Relaxed structures: TaGa2Al3

In TaGa2Al3, a fraction x of the Ta atoms was replaced by Zr. Every composition used one cell of 12 atoms with 2 of these sites, and the atoms and the lattice relaxed.

TaGa2Al3 (P-4m2), relaxed in r2SCAN (our DFT code):
{"group": "P-4m2", "cell": {"a": 3.871, "c": 6.695}, "sites": [["Al", "1b", 0.5, 0.5, 0], ["Al", "2g", 0, 0.5, 0.3153], ["Ga", "2g", 0, 0.5, 0.6963], ["Ta", "1a", 0, 0, 0]]}

TaGa2Al3 (P-4m2), relaxed in PBEsol (our DFT code):
{"group": "P-4m2", "cell": {"a": 3.857, "c": 6.696}, "sites": [["Al", "1b", 0.5, 0.5, 0], ["Al", "2g", 0, 0.5, 0.3166], ["Ga", "2g", 0, 0.5, 0.6969], ["Ta", "1a", 0, 0, 0]]}

TaGa2Al3 (P-4m2), relaxed in mBEEF (VASP):
{"group": "P-4m2", "cell": {"a": 3.87, "c": 6.647}, "sites": [["Al", "1b", 0.5, 0.5, 0], ["Al", "2g", 0, 0.5, 0.3168], ["Ga", "2g", 0, 0.5, 0.7002], ["Ta", "1a", 0, 0, 0]]}

TaGa2Al3 (P-4m2), relaxed in HSE06 (our DFT code):
{"group": "P-4m2", "cell": {"a": 3.885, "c": 6.711}, "sites": [["Al", "1b", 0.5, 0.5, 0], ["Al", "2g", 0, 0.5, 0.3145], ["Ga", "2g", 0, 0.5, 0.6951], ["Ta", "1a", 0, 0, 0]]}

ZrTaGa4Al6 (I-42m), relaxed in PBEsol (our DFT code):
{"group": "I-42m", "cell": {"a": 5.52, "c": 13.474}, "sites": [["Al", "4c", 0, 0.5, 0], ["Al", "8i", 0.2482, 0.2482, 0.3411], ["Ga", "8i", 0.2493, 0.2493, 0.1513], ["Ta", "2b", 0, 0, 0.5], ["Zr", "2a", 0, 0, 0]]}

ZrTaGa4Al6 (I-42m), relaxed in HSE06 (our DFT code):
{"group": "I-42m", "cell": {"a": 5.638, "c": 13.248}, "sites": [["Al", "4c", 0, 0.5, 0], ["Al", "8i", 0.2476, 0.2476, 0.3427], ["Ga", "8i", 0.249, 0.249, 0.1523], ["Ta", "2b", 0, 0, 0.5], ["Zr", "2a", 0, 0, 0]]}

ZrTaGa4Al6 (I-42m), relaxed in optB88-vdW (CP2K):
{"group": "I-42m", "cell": {"a": 5.681, "c": 13.387}, "sites": [["Al", "4c", 0, 0.5, 0], ["Al", "8i", 0.246, 0.246, 0.3445], ["Ga", "8i", 0.2475, 0.2475, 0.1542], ["Ta", "2b", 0, 0, 0.5], ["Zr", "2a", 0, 0, 0]]}

ZrGa2Al3 (P-4m2), relaxed in mBEEF (VASP):
{"group": "P-4m2", "cell": {"a": 4.018, "c": 6.636}, "sites": [["Al", "1b", 0.5, 0.5, 0], ["Al", "2g", 0, 0.5, 0.3172], ["Ga", "2g", 0, 0.5, 0.6966], ["Zr", "1a", 0, 0, 0]]}
